Relaxed structures: MgCd6SeTe6

In MgCd6SeTe6, one Se atom in 4 was replaced by Cl or Sb. All runs used one cell of 56 atoms, in which the atoms and the lattice relaxed.

Cl substituting for Se in MgCd6SeTe6 (R3m), 1 in 4, relaxed in r2SCAN:
56
Lattice="-4.5967 -8.0358 0.0006 -4.5967 8.0358 -0.0006 0 -5.3552 -26.1291" pbc="T T T"
Mg -4.594 2.646 -25.953
Mg -6.889 -1.373 -25.946
Mg -2.3 -1.373 -25.946
Se -4.594 -0.018 -25.351
Se -6.945 -3.943 -25.3
Se -2.244 -3.943 -25.3
Cl -4.594 -8.527 -25.236
Cd -4.594 -0.042 -22.675
Cd -6.839 -4.024 -22.608
Cd -2.35 -4.024 -22.608
Cd -4.594 -8.145 -22.235
Te -6.917 -6.704 -21.707
Te -2.272 -6.704 -21.707
Te -4.594 -10.847 -21.617
Te -4.594 -2.661 -21.629
Cd -6.899 -6.722 -18.826
Cd -2.29 -6.722 -18.826
Cd -4.594 -2.701 -18.756
Cd -4.594 -10.774 -18.75
Te -4.594 -5.383 -17.871
Te -6.901 -1.348 -17.85
Te -2.288 -1.348 -17.85
Te -4.594 2.633 -17.833
Cd -4.594 -5.379 -15.012
Cd -6.898 -1.352 -14.996
Cd -2.291 -1.352 -14.996
Cd -4.594 2.651 -14.978
Te -6.889 -4.025 -14.05
Te -2.299 -4.025 -14.05
Te -4.594 -8.038 -14.036
Te -4.594 -0.017 -14.034
Cd -4.594 -8.037 -11.191
Cd -6.891 -4.022 -11.206
Cd -2.298 -4.022 -11.206
Cd -4.594 -0.007 -11.192
Te -4.594 -2.675 -10.235
Te -6.89 1.349 -10.233
Te -2.298 1.349 -10.233
Te -4.594 5.362 -10.243
Cd -4.594 -2.673 -7.401
Cd -6.887 1.352 -7.398
Cd -2.302 1.352 -7.398
Cd -4.594 5.373 -7.41
Te -4.594 -5.339 -6.433
Te -6.891 -1.318 -6.432
Te -2.298 -1.318 -6.432
Te -4.594 2.71 -6.42
Cd -4.594 -5.321 -3.613
Cd -6.933 -1.321 -3.609
Cd -2.256 -1.321 -3.609
Cd -4.594 2.705 -3.598
Te -4.594 -7.984 -2.605
Te -6.884 -3.979 -2.597
Te -2.305 -3.979 -2.597
Te -4.594 0.007 -2.639
Mg -4.594 0.754 -0.01

Cl substituting for Se in MgCd6SeTe6 (R3m), 1 in 4, relaxed in PBEsol:
56
Lattice="-4.5588 -7.9543 0.0024 -4.5588 7.9543 -0.0024 0 -5.295 -25.84" pbc="T T T"
Mg -4.557 2.612 -25.655
Mg -6.839 -1.347 -25.642
Mg -2.274 -1.347 -25.642
Se -4.557 -0.023 -25.069
Se -6.902 -3.906 -25.013
Se -2.211 -3.906 -25.013
Cl -4.557 -8.375 -24.934
Cd -6.784 -3.979 -22.352
Cd -2.329 -3.979 -22.352
Cd -4.557 -0.04 -22.418
Cd -4.557 -8.049 -22.008
Te -6.863 -6.633 -21.458
Te -2.25 -6.633 -21.458
Te -4.557 -10.728 -21.376
Te -4.557 -2.633 -21.383
Cd -6.841 -6.645 -18.613
Cd -2.272 -6.645 -18.613
Cd -4.557 -10.65 -18.543
Cd -4.557 -2.665 -18.545
Te -4.557 -5.323 -17.669
Te -6.844 -1.327 -17.65
Te -2.27 -1.327 -17.65
Te -4.557 2.616 -17.639
Cd -4.557 -5.316 -14.843
Cd -6.841 -1.329 -14.827
Cd -2.272 -1.329 -14.827
Cd -4.557 2.634 -14.816
Te -4.557 -7.949 -13.878
Te -6.833 -3.977 -13.897
Te -2.28 -3.977 -13.897
Te -4.557 -0.008 -13.882
Cd -4.557 -7.948 -11.062
Cd -6.834 -3.976 -11.083
Cd -2.279 -3.976 -11.083
Cd -4.557 0 -11.069
Te -4.557 -2.644 -10.129
Te -6.833 1.339 -10.123
Te -2.28 1.339 -10.123
Te -4.557 5.311 -10.138
Cd -4.557 -2.646 -7.323
Cd -6.828 1.34 -7.316
Cd -2.286 1.34 -7.316
Cd -4.557 5.316 -7.333
Te -4.557 -5.287 -6.371
Te -6.835 -1.307 -6.373
Te -2.278 -1.307 -6.373
Te -4.557 2.682 -6.35
Cd -4.557 -5.274 -3.579
Cd -6.88 -1.318 -3.578
Cd -2.233 -1.318 -3.578
Cd -4.557 2.668 -3.55
Te -4.557 -7.91 -2.588
Te -6.826 -3.947 -2.577
Te -2.287 -3.947 -2.577
Te -4.557 -0.01 -2.635
Mg -4.557 0.717 -0.002

Sb substituting for Se in MgCd6SeTe6 (R3m), 1 in 4, spin-polarized, relaxed in r2SCAN:
{"group": "R3m", "cell": {"a": 9.205, "c": 78.408}, "sites": [["Cd", "3a", 0, 0, 0.1428], ["Cd", "3a", 0, 0, 0.2863], ["Cd", "3a", 0, 0, 0.4273], ["Cd", "3a", 0, 0, 0.5733], ["Cd", "3a", 0, 0, 0.7129], ["Cd", "3a", 0, 0, 0.8576], ["Cd", "9b", 0.0003, 0.5001, 0.1426], ["Cd", "9b", 0.0009, 0.5005, 0.5731], ["Cd", "9b", 0.0022, 0.5011, 0.2892], ["Cd", "9b", 0.1667, 0.3335, 0.1913], ["Cd", "9b", 0.167, 0.3341, 0.0454], ["Cd", "9b", 0.1674, 0.3348, 0.7608], ["Mg", "3a", 0, 0, 0.9975], ["Mg", "9b", 0.1736, 0.3473, 0.3304], ["Sb", "3a", 0, 0, 0.3233], ["Se", "9b", 0.1671, 0.3341, 0.6563], ["Te", "3a", 0, 0, 0.0331], ["Te", "3a", 0, 0, 0.1791], ["Te", "3a", 0, 0, 0.4636], ["Te", "3a", 0, 0, 0.6095], ["Te", "3a", 0, 0, 0.749], ["Te", "3a", 0, 0, 0.8939], ["Te", "9b", 0, 0.5, 0.7483], ["Te", "9b", 0.0006, 0.5003, 0.1789], ["Te", "9b", 0.0047, 0.5024, 0.6094], ["Te", "9b", 0.1667, 0.3335, 0.2276], ["Te", "9b", 0.1669, 0.3338, 0.7971], ["Te", "9b", 0.1676, 0.3352, 0.3665]]}

Sb substituting for Se in MgCd6SeTe6 (R3m), 1 in 4, spin-polarized, relaxed in PBEsol:
{"group": "R3m", "cell": {"a": 9.123, "c": 77.532}, "sites": [["Cd", "3a", 0, 0, 0.1422], ["Cd", "3a", 0, 0, 0.2871], ["Cd", "3a", 0, 0, 0.4266], ["Cd", "3a", 0, 0, 0.5726], ["Cd", "3a", 0, 0, 0.7127], ["Cd", "3a", 0, 0, 0.8572], ["Cd", "9b", 0.0002, 0.5001, 0.142], ["Cd", "9b", 0.001, 0.5005, 0.288], ["Cd", "9b", 0.0016, 0.5008, 0.5725], ["Cd", "9b", 0.1667, 0.3334, 0.1907], ["Cd", "9b", 0.1669, 0.3338, 0.7603], ["Cd", "9b", 0.167, 0.334, 0.0444], ["Mg", "3a", 0, 0, 0.0027], ["Mg", "9b", 0.0135, 0.5068, 0.0033], ["Sb", "3a", 0, 0, 0.6764], ["Se", "9b", 0.0016, 0.5008, 0.6772], ["Te", "3a", 0, 0, 0.106], ["Te", "3a", 0, 0, 0.251], ["Te", "3a", 0, 0, 0.3904], ["Te", "3a", 0, 0, 0.5363], ["Te", "3a", 0, 0, 0.8209], ["Te", "3a", 0, 0, 0.9667], ["Te", "9b", 0.0002, 0.5001, 0.2516], ["Te", "9b", 0.0003, 0.5002, 0.1058], ["Te", "9b", 0.0004, 0.5002, 0.5362], ["Te", "9b", 0.002, 0.501, 0.9667], ["Te", "9b", 0.1668, 0.3337, 0.1544], ["Te", "9b", 0.1682, 0.3365, 0.7241]]}
